Crystal record: MgCd2Ni2O5 (Cm)

This crystal was built from MgCd2Zn2O5 (Cm; itself made from ZnO by substitution) by replacing Zn by Ni.

The geometry is from PBEsol (our DFT code, 420 eV cutoff) under symmetry constraints. Values from r2SCAN (our DFT code) follow a separate relaxation.

Computing times, on virtual CPUs of a shared AMD EPYC server
Method | k-points | One run
PBEsol (our DFT code) | 9×9×9 | 3.2 min on 2 CPUs
r2SCAN (our DFT code) | 9×9×9 | 2.3 min on 4 CPUs
HSE06 (our DFT code) | 9×9×9 | 4.2 min on 16 CPUs
HISS (our DFT code) | 9×9×9 | 19 min on 16 CPUs
HSE06 (VASP) | 5×5×5 | not given
PBEsol+DMFT (w2dynamics) | 12×12×12 | not given
One run is the wall time to compute the 10-atom cell from scratch, at fixed geometry with those k-points, plus any analysis of its bands, orbitals and charges, which differs between methods. DMFT's k-points and times are for primitive cells, which can have fewer atoms, and one run covers its bands and all the iterations of its loop.

The cell's proportions changed by 33% as it relaxed. PBEsol often misses the gap of magnetic compounds like this one. The density of states is a broadened average over interpolated bands, and can be 20% or more from the value at the Fermi level itself. Bulk MgCd2Ni2O5 was computed with parallel spins. At its relaxed geometry under PBEsol, the lower of two antiparallel starts ends within 15 meV per magnetic atom, so the true order is left open.

The crystal is monoclinic (Cm). Its primitive cell in JSON:
{"lattice_angstrom": [[0.0, -3.35, 0.0], [-5.877, 1.675, 0.5365], [-0.8934, 1.675, -6.092]], "species": ["O", "O", "O", "O", "O", "Mg", "Ni", "Ni", "Cd", "Cd"], "fractional": [[0.5575, 0.0235, 0.0916], [0.2187, 0.8611, 0.5764], [0.8206, 0.674, 0.9671], [0.3628, 0.4066, 0.3191], [0.0861, 0.302, 0.8701], [0.7489, 0.3621, 0.1357], [0.9804, 0.9869, 0.9739], [0.2294, 0.6415, 0.8174], [0.5686, 0.7673, 0.3699], [0.4269, 0.2249, 0.6289]]}

Property | Method and value
Formation energy (eV/atom) | PBEsol gives −1.123, r2SCAN gives −1.336
Spin moment per atom (μB) | PBEsol gives 0.15, r2SCAN gives 0.20
Volume per atom (Å³) | PBEsol gives 12.15, r2SCAN gives 12.31
Density of states at E_F (states/eV per atom) | PBEsol gives 0.31

It has no band gap in PBEsol, and the states at the Fermi level are mainly Ni d and O p. The machine-learned potential PET-OMat-S has no result, as it relaxes the crystal to another structure. Dynamical mean-field theory (PBEsol+DMFT in w2dynamics; U = 8.9 eV and J = 0.93 eV on Ni d; a static U of 8 eV on O p) describes the paramagnet at 600 K. Such results depend on U and J, and a gap is typically 0.6 eV off. The paramagnet is an insulator, whose gap is set by a wide band with few states. It has a gap of about 1.1 eV and unscreened d moments of up to 1.9 μB.